Relaxed structures: NiMoO4

The amount of W in NiMoO4 was varied, by putting it in place of one Mo atom (site 1 of 2) in cells of 48 and 24 atoms. In each cell the atoms and the lattice relaxed.

W substituting for Mo (site 1 of 2) in NiMoO4 (C2/m), 12.5% W, spin-polarized, relaxed in HSE06:
{"group": "C2", "cell": {"a": 14.354, "b": 8.783, "c": 9.602, "beta": 103.57}, "sites": [["Mo", "2a", 0, 0.0314, 0], ["Mo", "2a", 0, 0.4681, 0], ["Mo", "2b", 0, 0.532, 0.5], ["Mo", "4c", 0.1806, 0.2497, 0.9621], ["Mo", "4c", 0.1814, 0.7506, 0.4631], ["Ni", "4c", 0.0777, 0.2488, 0.2644], ["Ni", "4c", 0.0788, 0.75, 0.7648], ["Ni", "4c", 0.2492, 0.4362, 0.2496], ["Ni", "4c", 0.2499, 0.0637, 0.2497], ["O", "4c", 0.0391, 0.4133, 0.3851], ["O", "4c", 0.0392, 0.5873, 0.8852], ["O", "4c", 0.0392, 0.0873, 0.3841], ["O", "4c", 0.0396, 0.9121, 0.8858], ["O", "4c", 0.0443, 0.7542, 0.3929], ["O", "4c", 0.0449, 0.2497, 0.8921], ["O", "4c", 0.1176, 0.4009, 0.1171], ["O", "4c", 0.1177, 0.5994, 0.6168], ["O", "4c", 0.1178, 0.0982, 0.117], ["O", "4c", 0.1194, 0.9015, 0.6181], ["O", "4c", 0.2093, 0.5963, 0.3725], ["O", "4c", 0.2107, 0.4037, 0.8731], ["O", "4c", 0.2111, 0.0963, 0.8729], ["O", "4c", 0.2119, 0.9034, 0.3733], ["O", "4c", 0.2199, 0.2494, 0.3707], ["O", "4c", 0.2207, 0.7496, 0.8702], ["W", "2b", 0, 0.9651, 0.5]]}

W substituting for Mo (site 1 of 2) in NiMoO4 (C2/m), 12.5% W, spin-polarized, relaxed in PBEsol:
{"group": "C2", "cell": {"a": 14.305, "b": 8.646, "c": 9.473, "beta": 102.88}, "sites": [["Mo", "2a", 0, 0.0324, 0], ["Mo", "2a", 0, 0.4673, 0], ["Mo", "2b", 0, 0.5327, 0.5], ["Mo", "4c", 0.1812, 0.2499, 0.963], ["Mo", "4c", 0.1821, 0.7499, 0.4638], ["Ni", "4c", 0.0779, 0.2502, 0.2635], ["Ni", "4c", 0.0785, 0.7498, 0.7645], ["Ni", "4c", 0.2494, 0.4355, 0.2494], ["Ni", "4c", 0.2499, 0.0644, 0.2499], ["O", "4c", 0.0402, 0.5899, 0.8815], ["O", "4c", 0.0403, 0.4105, 0.3814], ["O", "4c", 0.0403, 0.0897, 0.3811], ["O", "4c", 0.0407, 0.9097, 0.8821], ["O", "4c", 0.0432, 0.7528, 0.3916], ["O", "4c", 0.0435, 0.2499, 0.8911], ["O", "4c", 0.1199, 0.4007, 0.1188], ["O", "4c", 0.1199, 0.5998, 0.6188], ["O", "4c", 0.1199, 0.0991, 0.119], ["O", "4c", 0.1207, 0.9011, 0.6195], ["O", "4c", 0.211, 0.591, 0.3707], ["O", "4c", 0.2118, 0.4087, 0.8713], ["O", "4c", 0.212, 0.0914, 0.8711], ["O", "4c", 0.2126, 0.9081, 0.3713], ["O", "4c", 0.2172, 0.2495, 0.3676], ["O", "4c", 0.2178, 0.7498, 0.8672], ["W", "2b", 0, 0.9647, 0.5]]}

W substituting for Mo (site 1 of 2) in NiMoO4 (C2/m), 12.5% W, spin-polarized, relaxed in r2SCAN:
{"group": "C2", "cell": {"a": 14.341, "b": 8.745, "c": 9.562, "beta": 103.47}, "sites": [["Mo", "2a", 0, 0.0302, 0], ["Mo", "2a", 0, 0.4694, 0], ["Mo", "2b", 0, 0.5306, 0.5], ["Mo", "4c", 0.1811, 0.2498, 0.961], ["Mo", "4c", 0.1818, 0.7504, 0.4619], ["Ni", "4c", 0.0781, 0.2493, 0.2639], ["Ni", "4c", 0.0789, 0.7499, 0.7644], ["Ni", "4c", 0.2493, 0.4355, 0.2496], ["Ni", "4c", 0.25, 0.0645, 0.2498], ["O", "4c", 0.04, 0.0891, 0.3828], ["O", "4c", 0.04, 0.4109, 0.3832], ["O", "4c", 0.0401, 0.5896, 0.8832], ["O", "4c", 0.0406, 0.91, 0.8839], ["O", "4c", 0.0439, 0.7539, 0.3916], ["O", "4c", 0.0445, 0.2497, 0.8908], ["O", "4c", 0.1184, 0.4012, 0.1183], ["O", "4c", 0.1185, 0.5991, 0.6182], ["O", "4c", 0.1186, 0.0981, 0.1185], ["O", "4c", 0.1197, 0.9018, 0.6191], ["O", "4c", 0.2102, 0.5933, 0.3709], ["O", "4c", 0.2115, 0.4067, 0.8716], ["O", "4c", 0.2119, 0.0935, 0.8714], ["O", "4c", 0.2126, 0.9063, 0.3717], ["O", "4c", 0.2188, 0.2495, 0.3694], ["O", "4c", 0.2196, 0.7497, 0.8689], ["W", "2b", 0, 0.9663, 0.5]]}

W substituting for Mo (site 1 of 2) in NiMoO4 (C2/m), 12.5% W, spin-polarized, relaxed in r2SCAN+rVV10:
{"group": "C2", "cell": {"a": 14.298, "b": 8.711, "c": 9.531, "beta": 103.34}, "sites": [["Mo", "2a", 0, 0.0304, 0], ["Mo", "2a", 0, 0.4692, 0], ["Mo", "2b", 0, 0.5308, 0.5], ["Mo", "4c", 0.1812, 0.2498, 0.9613], ["Mo", "4c", 0.182, 0.7503, 0.4621], ["Ni", "4c", 0.0782, 0.2495, 0.2635], ["Ni", "4c", 0.079, 0.7499, 0.7641], ["Ni", "4c", 0.2493, 0.4352, 0.2496], ["Ni", "4c", 0.2499, 0.0647, 0.2498], ["O", "4c", 0.04, 0.0893, 0.382], ["O", "4c", 0.04, 0.4109, 0.3823], ["O", "4c", 0.04, 0.5896, 0.8823], ["O", "4c", 0.0405, 0.9099, 0.883], ["O", "4c", 0.0436, 0.7536, 0.3915], ["O", "4c", 0.0442, 0.2498, 0.8908], ["O", "4c", 0.1189, 0.4013, 0.118], ["O", "4c", 0.119, 0.599, 0.6179], ["O", "4c", 0.1191, 0.0981, 0.1181], ["O", "4c", 0.1201, 0.9019, 0.6187], ["O", "4c", 0.2103, 0.5924, 0.3707], ["O", "4c", 0.2114, 0.4075, 0.8714], ["O", "4c", 0.2118, 0.0927, 0.8711], ["O", "4c", 0.2125, 0.907, 0.3715], ["O", "4c", 0.2183, 0.2495, 0.3695], ["O", "4c", 0.219, 0.7497, 0.869], ["W", "2b", 0, 0.9663, 0.5]]}

W substituting for Mo (site 1 of 2) in NiMoO4 (C2/m), 25% W, spin-polarized, relaxed in HSE06:
24
Lattice="4.8024 -4.3905 -0.0044 4.8024 4.3905 -0.0044 -3.1246 0 6.987" pbc="T T T"
Ni 4.802 -2.755 -0.004
Ni 4.802 2.753 -0.004
O 1.258 -0.009 0.415
O 6.118 1.348 0.528
O 6.115 -1.349 0.558
Mo 7.08 0.003 0.953
O 3.973 -3.064 1.825
O 3.965 3.063 1.845
Ni 0.721 -0.011 2.4
O 1.994 -1.43 2.943
O 6.866 0.035 2.864
O 2.008 1.43 2.939
W 3.24 -2.504 3.489
Mo 3.24 2.473 3.489
O 4.486 -1.43 4.035
O 4.472 1.43 4.039
O -0.386 0.035 4.114
Ni 5.759 -0.011 4.579
O 2.516 3.063 5.133
O 2.507 -3.064 5.154
Mo -0.6 0.003 6.026
O 0.365 -1.349 6.42
O 0.362 1.348 6.451
O 5.223 -0.009 6.563

W substituting for Mo (site 1 of 2) in NiMoO4 (C2/m), 25% W, spin-polarized, relaxed in PBEsol:
24
Lattice="4.74 -4.3227 -0.0264 4.74 4.3227 -0.0264 -3.1161 0 6.9959" pbc="T T T"
Ni 4.74 -2.72 -0.026
Ni 4.74 2.717 -0.026
O 1.219 -0.006 0.448
O 6.012 -1.374 0.507
O 6.014 1.367 0.489
Mo 6.988 -0.002 0.91
O 3.92 -3.016 1.784
O 3.918 3.022 1.795
Ni 0.691 0 2.393
O 6.756 0.023 2.847
O 1.923 -1.387 2.918
O 1.931 1.386 2.913
W 3.182 -2.468 3.472
Mo 3.182 2.444 3.472
O 4.441 -1.387 4.025
O 4.433 1.386 4.031
O -0.392 0.023 4.096
Ni 5.673 0 4.55
O 2.446 3.022 5.148
O 2.444 -3.016 5.159
Mo -0.624 -0.002 6.033
O 0.352 -1.374 6.436
O 5.145 -0.006 6.496
O 0.35 1.367 6.455

W substituting for Mo (site 1 of 2) in NiMoO4 (C2/m), 25% W, spin-polarized, relaxed in r2SCAN:
24
Lattice="4.7832 -4.3718 -0.0059 4.7832 4.3718 -0.0059 -3.1143 0 6.9831" pbc="T T T"
Ni 4.783 -2.749 -0.006
Ni 4.783 2.749 -0.006
O 1.244 -0.007 0.43
O 6.072 -1.37 0.543
O 6.076 1.368 0.515
Mo 7.038 0.002 0.944
O 3.964 -3.046 1.817
O 3.96 3.049 1.831
Ni 0.711 -0.006 2.394
O 1.97 -1.408 2.931
O 6.827 0.032 2.866
O 1.978 1.404 2.923
W 3.226 -2.482 3.486
Mo 3.226 2.452 3.486
O 4.482 -1.408 4.041
O 4.474 1.404 4.048
O -0.375 0.032 4.105
Ni 5.741 -0.006 4.577
O 2.492 3.049 5.14
O 2.488 -3.046 5.155
Mo -0.586 0.002 6.027
O 0.38 -1.37 6.429
O 5.208 -0.007 6.542
O 0.376 1.368 6.456

W substituting for Mo (site 1 of 2) in NiMoO4 (C2/m), 25% W, spin-polarized, relaxed in r2SCAN+rVV10:
24
Lattice="4.7677 -4.3549 -0.0111 4.7677 4.3549 -0.0111 -3.1118 0 6.9689" pbc="T T T"
Ni 4.768 -2.741 -0.011
Ni 4.768 2.74 -0.011
O 1.242 -0.007 0.435
O 6.05 -1.372 0.535
O 6.054 1.369 0.509
Mo 7.016 0.001 0.932
O 3.945 -3.034 1.802
O 3.941 3.037 1.816
Ni 0.702 -0.006 2.386
O 1.953 -1.402 2.922
O 6.802 0.03 2.855
O 1.961 1.398 2.914
W 3.212 -2.473 3.473
Mo 3.212 2.444 3.473
O 4.471 -1.402 4.025
O 4.463 1.398 4.032
O -0.378 0.03 4.092
Ni 5.722 -0.006 4.56
O 2.479 -3.034 5.145
O 2.483 3.037 5.131
Mo -0.592 0.001 6.015
O 0.374 -1.372 6.412
O 0.37 1.369 6.438
O 5.182 -0.007 6.512
